Relaxed structures: NbIr

In NbIr, one Ir atom in 16 was replaced by Mn or Pd. All runs used one cell of 32 atoms, in which the atoms and the lattice relaxed.

Mn substituting for Ir in NbIr (P4/mmm), 1 in 16, spin-polarized, relaxed in r2SCAN:
{"group": "I4/mmm", "cell": {"a": 8.087, "c": 15.548}, "sites": [["Ir", "2a", 0, 0, 0], ["Ir", "4c", 0, 0.5, 0], ["Ir", "4d", 0, 0.5, 0.25], ["Ir", "4e", 0, 0, 0.2597], ["Ir", "8f", 0.25, 0.25, 0.25], ["Ir", "8h", 0.2458, 0.2458, 0.5], ["Mn", "2b", 0, 0, 0.5], ["Nb", "16n", 0, 0.2422, 0.1253], ["Nb", "16n", 0, 0.261, 0.3734]]}

Mn substituting for Ir in NbIr (P4/mmm), 1 in 16, spin-polarized, relaxed in PBEsol:
{"group": "I4/mmm", "cell": {"a": 8.02, "c": 15.456}, "sites": [["Ir", "2a", 0, 0, 0], ["Ir", "4c", 0, 0.5, 0], ["Ir", "4d", 0, 0.5, 0.25], ["Ir", "4e", 0, 0, 0.2538], ["Ir", "8f", 0.25, 0.25, 0.25], ["Ir", "8h", 0.2469, 0.2469, 0.5], ["Mn", "2b", 0, 0, 0.5], ["Nb", "16n", 0, 0.2461, 0.1249], ["Nb", "16n", 0, 0.2545, 0.3744]]}

Pd substituting for Ir in NbIr (P4/mmm), 1 in 16, relaxed in r2SCAN:
{"group": "I4/mmm", "cell": {"a": 8.082, "c": 15.534}, "sites": [["Ir", "2a", 0, 0, 0], ["Ir", "4c", 0, 0.5, 0], ["Ir", "4d", 0, 0.5, 0.25], ["Ir", "4e", 0, 0, 0.2552], ["Ir", "8f", 0.25, 0.25, 0.25], ["Ir", "8h", 0.2485, 0.2485, 0.5], ["Nb", "16n", 0, 0.2456, 0.1255], ["Nb", "16n", 0, 0.2563, 0.3743], ["Pd", "2b", 0, 0, 0.5]]}

Pd substituting for Ir in NbIr (P4/mmm), 1 in 16, relaxed in PBEsol:
{"group": "I4/mmm", "cell": {"a": 8.026, "c": 15.471}, "sites": [["Ir", "2a", 0, 0, 0], ["Ir", "4c", 0, 0.5, 0], ["Ir", "4d", 0, 0.5, 0.25], ["Ir", "4e", 0, 0, 0.2532], ["Ir", "8f", 0.25, 0.25, 0.25], ["Ir", "8h", 0.2487, 0.2487, 0.5], ["Nb", "16n", 0, 0.2471, 0.1253], ["Nb", "16n", 0, 0.2546, 0.3742], ["Pd", "2b", 0, 0, 0.5]]}
